Relaxed structures: TiNiSi4

One point defect at a time was put into TiNiSi4: Si vacancy (7-fold site); Ti-on-Si antisite (7-fold site); Si-on-Ti antisite. The perfect cell has 24 atoms. Its lattice was held, and the atoms relaxed.

A neutral Si vacancy (7-fold site) in TiNiSi4 (R-3m), 24-atom cell, relaxed in PBEsol (VASP):
{"group": "R3m", "cell": {"a": 7.284, "c": 22.642}, "sites": [["Ni", "3a", 0, 0, 0.9966], ["Ni", "9b", 0.0028, 0.5014, 0.0012], ["Si", "3a", 0, 0, 0.0991], ["Si", "3a", 0, 0, 0.3785], ["Si", "3a", 0, 0, 0.6235], ["Si", "9b", 0.001, 0.5005, 0.9006], ["Si", "9b", 0.0111, 0.5056, 0.6196], ["Si", "9b", 0.1675, 0.3349, 0.711], ["Si", "9b", 0.1681, 0.3362, 0.4352], ["Ti", "3a", 0, 0, 0.5009], ["Ti", "9b", 0.1737, 0.3474, 0.8331]]}

A neutral Ti-on-Si antisite (7-fold site) in TiNiSi4 (R-3m), 24-atom cell, relaxed in PBEsol (VASP):
{"group": "R3m", "cell": {"a": 7.284, "c": 22.642}, "sites": [["Ni", "3a", 0, 0, 0.9897], ["Ni", "9b", 0.0041, 0.5021, 0.0049], ["Si", "3a", 0, 0, 0.0892], ["Si", "3a", 0, 0, 0.3856], ["Si", "3a", 0, 0, 0.6262], ["Si", "9b", 0, 0.5, 0.3777], ["Si", "9b", 0.0089, 0.5044, 0.6181], ["Si", "9b", 0.1679, 0.3358, 0.2373], ["Si", "9b", 0.1747, 0.3494, 0.4421], ["Ti", "3a", 0, 0, 0.5033], ["Ti", "3a", 0, 0, 0.8687], ["Ti", "9b", 0.1962, 0.3925, 0.8324]]}

A neutral Si-on-Ti antisite in TiNiSi4 (R-3m), 24-atom cell, relaxed in PBEsol (VASP):
{"group": "R-3m", "cell": {"a": 7.284, "c": 22.642}, "sites": [["Ni", "3b", 0, 0, 0.5], ["Ni", "9d", 0, 0.5, 0.5], ["Si", "3a", 0, 0, 0], ["Si", "6c", 0, 0, 0.1232], ["Si", "6c", 0, 0, 0.3989], ["Si", "18h", 0.0001, 0.5, 0.8793], ["Si", "18h", 0.0048, 0.5024, 0.6018], ["Ti", "9e", 0, 0.5, 0]]}
